Relaxed structures: RuCoAl2

In RuCoAl2, every Al atom was replaced by Cu or Ag. Each began in the structure of RuCoAl2, and the atoms and the lattice relaxed within its symmetry.

RuCoCu2 (Fm-3m), held on the lattice of RuCoAl2, spin-polarized, relaxed in PBE (VASP):
{"group": "Fm-3m", "cell": {"a": 5.869}, "sites": [["Co", "4a", 0, 0, 0], ["Cu", "8c", 0.25, 0.25, 0.25], ["Ru", "4b", 0, 0, 0.5]]}
